Relaxed structures: Au4In10Bi

One point defect at a time was put into Au4In10Bi: Au vacancy (site 1 of 2); Bi-on-Au antisite (site 2 of 2); B interstitial. The perfect cell has 30 atoms. Its lattice was held, and the atoms relaxed.

Au4In10Bi (P-1), relaxed in r2SCAN:
{"group": "P-1", "cell": {"a": 4.688, "b": 8.253, "c": 10.921, "alpha": 72.97, "beta": 77.61, "gamma": 73.51}, "sites": [["Au", "2i", 0.1923, 0.91, 0.7055], ["Au", "2i", 0.398, 0.2989, 0.9065], ["Bi", "1g", 0, 0.5, 0.5], ["In", "2i", 0.0017, 0.768, 0.2258], ["In", "2i", 0.1985, 0.6491, 0.9548], ["In", "2i", 0.219, 0.1229, 0.4391], ["In", "2i", 0.3782, 0.5649, 0.6781], ["In", "2i", 0.4022, 0.0492, 0.1467]]}

Au4In10Bi (P-1), relaxed in PBEsol:
{"group": "P-1", "cell": {"a": 4.65, "b": 8.198, "c": 10.883, "alpha": 72.88, "beta": 77.69, "gamma": 73.53}, "sites": [["Au", "2i", 0.1912, 0.9119, 0.7055], ["Au", "2i", 0.397, 0.2995, 0.907], ["Bi", "1g", 0, 0.5, 0.5], ["In", "2i", 0.0034, 0.7652, 0.2265], ["In", "2i", 0.1988, 0.6496, 0.9538], ["In", "2i", 0.2183, 0.1248, 0.4391], ["In", "2i", 0.378, 0.5659, 0.6777], ["In", "2i", 0.403, 0.0478, 0.1466]]}

A neutral Au vacancy (site 1 of 2) in Au4In10Bi (P-1), 30-atom cell, relaxed in r2SCAN:
29
Lattice="-7.9115 -2.3437 -0.1851 -0.0006 9.3769 -0.0007 -2.3997 2.3452 -10.3939" pbc="T T T"
In -7.406 4.676 -10.088
In -7.392 9.375 -10.044
Au -4.526 4.68 -9.464
Au -4.514 9.378 -9.465
In -9.573 2.349 -9.071
In -9.558 7.029 -9.108
In -3.715 2.343 -8.046
In -3.73 7.032 -8.03
Au -8.902 -0.01 -7.544
Au -8.915 4.706 -7.53
In -6.127 4.712 -7.172
In -6.103 9.375 -7.12
In -8.339 2.341 -6.02
In -8.412 7.047 -5.995
Bi -5.253 2.392 -5.263
Bi -5.256 7.016 -5.266
In -2 2.482 -4.482
In -2.014 6.909 -4.503
In -4.236 0.019 -3.462
In -3.848 4.692 -3.387
Au -1.444 9.385 -3.073
In -6.764 2.357 -2.505
In -6.631 7.001 -2.459
In -0.756 2.414 -1.57
In -0.772 6.944 -1.606
Au -5.759 -0.011 -1.119
Au -5.675 4.677 -1.148
In -2.859 0.001 -0.534
In -2.793 4.676 -0.545

A neutral Au vacancy (site 1 of 2) in Au4In10Bi (P-1), 30-atom cell, relaxed in PBEsol:
29
Lattice="-7.8597 -2.3242 -0.1952 -0.0006 9.2991 -0.0016 -2.3983 2.3267 -10.3589" pbc="T T T"
In -7.378 4.639 -10.056
In -7.365 9.297 -10.009
Au -4.51 4.641 -9.445
Au -4.508 9.3 -9.438
In -9.529 2.329 -9.051
In -9.519 6.974 -9.083
In -3.715 2.325 -8.017
In -3.733 6.974 -7.998
Au -8.859 -0.002 -7.518
Au -8.878 4.662 -7.514
In -6.102 4.671 -7.161
In -6.068 9.302 -7.087
In -8.264 2.326 -5.99
In -8.331 6.987 -5.988
Bi -5.193 2.396 -5.244
Bi -5.216 6.941 -5.241
In -1.998 2.456 -4.477
In -2.019 6.857 -4.5
In -4.209 0.021 -3.467
In -3.831 4.657 -3.369
Au -1.425 9.3 -3.073
In -6.724 2.333 -2.529
In -6.579 6.945 -2.464
In -0.754 2.39 -1.573
In -0.766 6.889 -1.596
Au -5.655 4.633 -1.153
Au -5.725 -0.006 -1.127
In -2.782 4.638 -0.552
In -2.847 -0.002 -0.549

A neutral Bi-on-Au antisite (site 2 of 2) in Au4In10Bi (P-1), 30-atom cell, relaxed in r2SCAN:
30
Lattice="-7.9115 -2.3437 -0.1851 -0.0006 9.3769 -0.0007 -2.3997 2.3452 -10.3939" pbc="T T T"
In -7.612 4.678 -10.052
In -7.473 9.329 -10.032
Bi -4.525 4.613 -9.515
Au -4.55 9.317 -9.489
In -9.523 7.023 -9.088
In -9.398 2.311 -8.96
In -3.65 2.092 -7.936
In -3.69 7.172 -7.926
Au -8.889 -0.034 -7.472
Au -8.935 4.69 -7.476
In -6.133 9.413 -7.166
In -6.235 4.84 -6.943
In -8.296 2.325 -5.96
In -8.296 7.048 -5.952
Bi -5.206 2.438 -5.314
Bi -5.157 7.191 -5.184
In -2.087 2.343 -4.594
In -2.05 7.041 -4.569
In -4.19 4.724 -3.502
In -4.197 0.135 -3.44
Au -1.391 4.701 -3.103
Au -1.402 9.353 -3.079
In -6.58 2.356 -2.539
In -6.601 6.998 -2.47
In -0.586 2.342 -1.776
In -0.667 7.016 -1.55
Au -5.731 4.666 -1.154
Au -5.769 -0.018 -1.109
In -2.947 -0.247 -0.669
In -2.907 4.818 -0.679

A neutral Bi-on-Au antisite (site 2 of 2) in Au4In10Bi (P-1), 30-atom cell, relaxed in PBEsol:
30
Lattice="-7.8597 -2.3242 -0.1952 -0.0006 9.2991 -0.0016 -2.3983 2.3267 -10.3589" pbc="T T T"
In -7.568 4.654 -10.013
In -7.429 9.27 -9.999
Bi -4.508 4.622 -9.481
Au -4.526 9.269 -9.473
In -9.483 6.98 -9.067
In -9.359 2.299 -8.934
In -3.656 2.112 -7.912
In -3.683 7.14 -7.894
Au -8.851 -0.031 -7.454
Au -8.888 4.662 -7.455
In -6.102 9.305 -7.154
In -6.194 4.734 -6.922
In -8.24 2.305 -5.952
In -8.235 6.989 -5.945
Bi -5.179 2.34 -5.286
Bi -5.142 7.07 -5.188
In -2.094 2.322 -4.582
In -2.061 6.984 -4.559
In -4.17 4.649 -3.504
In -4.177 0.075 -3.432
Au -1.376 4.667 -3.103
Au -1.392 9.281 -3.076
In -6.528 2.344 -2.533
In -6.547 6.953 -2.477
In -0.595 2.328 -1.764
In -0.661 6.968 -1.553
Au -5.69 4.641 -1.153
Au -5.737 -0.006 -1.105
In -2.921 -0.2 -0.668
In -2.885 4.799 -0.699

A neutral B interstitial in Au4In10Bi (P-1), 30-atom cell, relaxed in r2SCAN:
31
Lattice="-7.9115 -2.3437 -0.1851 -0.0006 9.3769 -0.0007 -2.3997 2.3452 -10.3939" pbc="T T T"
In -7.5 9.313 -10.157
In -7.408 4.627 -10.016
Au -4.562 9.336 -9.603
Au -4.602 4.637 -9.356
In -9.565 2.233 -8.977
In -9.518 6.961 -9.017
In -3.556 6.987 -8.365
In -3.691 2.25 -8.062
Au -8.755 4.628 -7.516
Au -8.903 -0.159 -7.425
In -6.17 9.534 -7.346
In -5.981 4.891 -6.883
In -8.288 2.286 -5.996
In -8.052 7.007 -5.807
Bi -4.374 7.859 -5.64
Bi -5.194 2.34 -5.304
B -5.915 6.295 -4.919
In -2.069 2.313 -4.573
In -1.738 7.082 -4.518
In -4.413 4.864 -3.652
In -4.219 0.225 -3.245
Au -1.564 4.693 -3.118
Au -1.449 9.465 -2.934
In -6.583 7.032 -2.727
In -6.706 2.336 -2.508
In -0.798 2.391 -1.462
In -0.696 7.073 -1.542
Au -5.897 -0.046 -1.09
Au -5.779 4.62 -1.141
In -2.965 4.637 -0.633
In -2.922 0 -0.452

A neutral B interstitial in Au4In10Bi (P-1), 30-atom cell, relaxed in PBEsol:
31
Lattice="-7.8597 -2.3242 -0.1952 -0.0006 9.2991 -0.0016 -2.3983 2.3267 -10.3589" pbc="T T T"
In -7.465 9.235 -10.121
In -7.393 4.594 -9.978
Au -4.546 9.251 -9.568
Au -4.599 4.593 -9.338
In -9.48 6.912 -9.009
In -9.524 2.22 -8.948
In -3.555 6.923 -8.343
In -3.701 2.233 -8.035
Au -8.734 4.609 -7.481
Au -8.88 -0.148 -7.411
In -6.16 9.458 -7.332
In -5.953 4.84 -6.871
In -8.224 2.275 -5.984
In -7.993 6.968 -5.806
Bi -4.35 7.812 -5.635
Bi -5.159 2.302 -5.288
B -5.878 6.235 -4.918
In -2.074 2.295 -4.555
In -1.732 7.027 -4.495
In -4.363 4.828 -3.66
In -4.188 0.215 -3.222
Au -1.536 4.65 -3.104
Au -1.429 9.38 -2.933
In -6.523 6.978 -2.735
In -6.645 2.314 -2.517
In -0.792 2.367 -1.455
In -0.684 7.008 -1.533
Au -5.735 4.59 -1.159
Au -5.862 -0.046 -1.082
In -2.946 4.593 -0.641
In -2.905 -0.01 -0.458
